Relaxed structures: Sc3Zn2CdGa3O12

A uniaxial stress strained Sc3Zn2CdGa3O12 along [010]. Positive strain is tensile. Indices refer to the conventional cell of the ordered crystal (Cm). The atoms and the rest of the lattice relaxed, so that the only stress is the imposed one.

Sc3Zn2CdGa3O12 (Cm), relaxed in PBEsol (VASP):
{"group": "Cm", "cell": {"a": 5.721, "b": 9.904, "c": 8.792, "beta": 102.57}, "sites": [["Cd", "2a", 0.2764, 0.5, 0.3405], ["Ga", "2a", 0.2168, 0, 0.6428], ["Ga", "4b", 0.2141, 0.3318, 0.6447], ["O", "2a", 0.1737, 0, 0.4165], ["O", "2a", 0.1896, 0.5, 0.0923], ["O", "2a", 0.2743, 0, 0.8712], ["O", "2a", 0.3756, 0.5, 0.626], ["O", "4b", 0.1218, 0.315, 0.4201], ["O", "4b", 0.2048, 0.1702, 0.1026], ["O", "4b", 0.2987, 0.3395, 0.8716], ["O", "4b", 0.3898, 0.166, 0.6683], ["Sc", "2a", 0.4998, 0.5, 0.9959], ["Sc", "4b", 0.4905, 0.1664, 0.9714], ["Zn", "4b", 0.2773, 0.1679, 0.3286]]}

Sc3Zn2CdGa3O12 (Cm), -1% uniaxial strain along [010], relaxed in PBEsol (VASP):
{"group": "Cm", "cell": {"a": 5.745, "b": 9.805, "c": 8.819, "beta": 102.68}, "sites": [["Cd", "2a", 0.2771, 0.5, 0.3401], ["Ga", "2a", 0.2168, 0, 0.6427], ["Ga", "4b", 0.2142, 0.3318, 0.6446], ["O", "2a", 0.1717, 0, 0.4167], ["O", "2a", 0.1904, 0.5, 0.0926], ["O", "2a", 0.2733, 0, 0.8711], ["O", "2a", 0.3775, 0.5, 0.626], ["O", "4b", 0.1198, 0.315, 0.4204], ["O", "4b", 0.205, 0.1704, 0.1029], ["O", "4b", 0.2975, 0.3395, 0.8714], ["O", "4b", 0.3917, 0.166, 0.6681], ["Sc", "2a", 0.5, 0.5, 0.996], ["Sc", "4b", 0.4912, 0.1664, 0.9716], ["Zn", "4b", 0.2771, 0.1681, 0.3283]]}

Sc3Zn2CdGa3O12 (Cm), -2% uniaxial strain along [010], relaxed in PBEsol (VASP):
{"group": "Cm", "cell": {"a": 5.768, "b": 9.706, "c": 8.847, "beta": 102.81}, "sites": [["Cd", "2a", 0.2775, 0.5, 0.3398], ["Ga", "2a", 0.2168, 0, 0.6426], ["Ga", "4b", 0.2143, 0.3319, 0.6445], ["O", "2a", 0.1696, 0, 0.417], ["O", "2a", 0.1913, 0.5, 0.0929], ["O", "2a", 0.2723, 0, 0.871], ["O", "2a", 0.3793, 0.5, 0.626], ["O", "4b", 0.1178, 0.3149, 0.4207], ["O", "4b", 0.2053, 0.1707, 0.1033], ["O", "4b", 0.2965, 0.3396, 0.8712], ["O", "4b", 0.3937, 0.166, 0.6679], ["Sc", "2a", 0.0003, 0, 0.9962], ["Sc", "4b", 0.4921, 0.1665, 0.9717], ["Zn", "4b", 0.2769, 0.1683, 0.3281]]}

Sc3Zn2CdGa3O12 (Cm), -3% uniaxial strain along [010], relaxed in PBEsol (VASP):
{"group": "Cm", "cell": {"a": 5.792, "b": 9.607, "c": 8.873, "beta": 102.92}, "sites": [["Cd", "2a", 0.2781, 0.5, 0.3394], ["Ga", "2a", 0.2167, 0, 0.6424], ["Ga", "4b", 0.2143, 0.3319, 0.6444], ["O", "2a", 0.1676, 0, 0.4173], ["O", "2a", 0.1921, 0.5, 0.0932], ["O", "2a", 0.2713, 0, 0.8709], ["O", "2a", 0.3811, 0.5, 0.626], ["O", "4b", 0.1159, 0.315, 0.421], ["O", "4b", 0.2056, 0.1709, 0.1037], ["O", "4b", 0.2955, 0.3396, 0.871], ["O", "4b", 0.3955, 0.1661, 0.6678], ["Sc", "2a", 0.0005, 0, 0.9964], ["Sc", "4b", 0.4928, 0.1665, 0.9716], ["Zn", "4b", 0.2767, 0.1685, 0.3278]]}

Sc3Zn2CdGa3O12 (Cm), -3% uniaxial strain along [010], other dimensions held, relaxed in PBEsol (VASP):
{"group": "Cm", "cell": {"a": 5.721, "b": 9.607, "c": 8.792, "beta": 102.57}, "sites": [["Cd", "2a", 0.2787, 0.5, 0.3396], ["Ga", "2a", 0.2165, 0, 0.6422], ["Ga", "4b", 0.2146, 0.332, 0.6445], ["O", "2a", 0.1711, 0, 0.4168], ["O", "2a", 0.1888, 0.5, 0.0936], ["O", "2a", 0.2695, 0, 0.8707], ["O", "2a", 0.3796, 0.5, 0.6246], ["O", "4b", 0.1179, 0.3143, 0.4212], ["O", "4b", 0.2054, 0.1716, 0.1033], ["O", "4b", 0.2966, 0.3407, 0.8711], ["O", "4b", 0.3946, 0.166, 0.6692], ["Sc", "2a", 0.4998, 0.5, 0.9985], ["Sc", "4b", 0.4906, 0.1664, 0.9706], ["Zn", "4b", 0.2782, 0.1686, 0.3271]]}
